Relaxed structures: AlCu

Biaxial strain was applied to AlCu in the (010) plane. Positive strain is tensile. The atoms and the rest of the lattice relaxed, so that the only stress is the imposed one.

AlCu (Pmmn), relaxed in PBE (VASP):
{"group": "Pmmn", "origin": 2, "cell": {"a": 2.876, "b": 3.684, "c": 5.174}, "sites": [["Al", "2a", 0.25, 0.25, 0.6463], ["Cu", "2a", 0.25, 0.25, 0.1361]]}

AlCu (Pmmn), relaxed in PBE+D3(BJ) (GPAW):
{"group": "Pmmn", "origin": 2, "cell": {"a": 2.821, "b": 3.627, "c": 5.115}, "sites": [["Al", "2a", 0.25, 0.25, 0.6456], ["Cu", "2a", 0.25, 0.25, 0.1353]]}

AlCu (Pmmn), relaxed in r2SCAN (VASP):
{"group": "Pmmn", "origin": 2, "cell": {"a": 2.828, "b": 3.636, "c": 5.132}, "sites": [["Al", "2a", 0.25, 0.25, 0.6462], ["Cu", "2a", 0.25, 0.25, 0.1343]]}

AlCu (Pmmn), +1.2% biaxial strain in the (010) plane, relaxed in PBE (VASP):
{"group": "Pmmn", "origin": 2, "cell": {"a": 2.911, "b": 3.638, "c": 5.236}, "sites": [["Al", "2a", 0.25, 0.25, 0.6466], ["Cu", "2a", 0.25, 0.25, 0.1354]]}

AlCu (Pmmn), +1.2% biaxial strain in the (010) plane, relaxed in r2SCAN (VASP):
{"group": "Pmmn", "origin": 2, "cell": {"a": 2.861, "b": 3.593, "c": 5.193}, "sites": [["Al", "2a", 0.25, 0.25, 0.6463], ["Cu", "2a", 0.25, 0.25, 0.1336]]}

AlCu (Pmmn), +2.4% biaxial strain in the (010) plane, relaxed in PBE (VASP):
{"group": "Pmmn", "origin": 2, "cell": {"a": 2.945, "b": 3.589, "c": 5.298}, "sites": [["Al", "2a", 0.25, 0.25, 0.6471], ["Cu", "2a", 0.25, 0.25, 0.1344]]}

AlCu (Pmmn), +2.4% biaxial strain in the (010) plane, relaxed in r2SCAN (VASP):
{"group": "Pmmn", "origin": 2, "cell": {"a": 2.895, "b": 3.534, "c": 5.255}, "sites": [["Al", "2a", 0.25, 0.25, 0.6471], ["Cu", "2a", 0.25, 0.25, 0.1324]]}

AlCu (Pmmn), +3.6% biaxial strain in the (010) plane, relaxed in PBE (VASP):
{"group": "Pmmn", "origin": 2, "cell": {"a": 2.98, "b": 3.499, "c": 5.36}, "sites": [["Al", "2a", 0.25, 0.25, 0.6473], ["Cu", "2a", 0.25, 0.25, 0.1325]]}

AlCu (Pmmn), +3.6% biaxial strain in the (010) plane, relaxed in PBE+D3(BJ) (GPAW):
{"group": "Pmmn", "origin": 2, "cell": {"a": 2.922, "b": 3.451, "c": 5.298}, "sites": [["Al", "2a", 0.25, 0.25, 0.6465], ["Cu", "2a", 0.25, 0.25, 0.1322]]}

AlCu (Pmmn), +3.6% biaxial strain in the (010) plane, relaxed in r2SCAN (VASP):
{"group": "Pmmn", "origin": 2, "cell": {"a": 2.929, "b": 3.449, "c": 5.316}, "sites": [["Al", "2a", 0.25, 0.25, 0.6471], ["Cu", "2a", 0.25, 0.25, 0.1307]]}

AlCu (Pmmn), +3.6% biaxial strain in the (010) plane, other dimensions held, relaxed in PBE (VASP):
{"group": "Pmmn", "origin": 2, "cell": {"a": 2.98, "b": 3.685, "c": 5.36}, "sites": [["Al", "2a", 0.25, 0.25, 0.648], ["Cu", "2a", 0.25, 0.25, 0.1362]]}

AlCu (Pmmn), +3.6% biaxial strain in the (010) plane, other dimensions held, relaxed in r2SCAN (VASP):
{"group": "Pmmn", "origin": 2, "cell": {"a": 2.929, "b": 3.638, "c": 5.316}, "sites": [["Al", "2a", 0.25, 0.25, 0.6476], ["Cu", "2a", 0.25, 0.25, 0.1343]]}
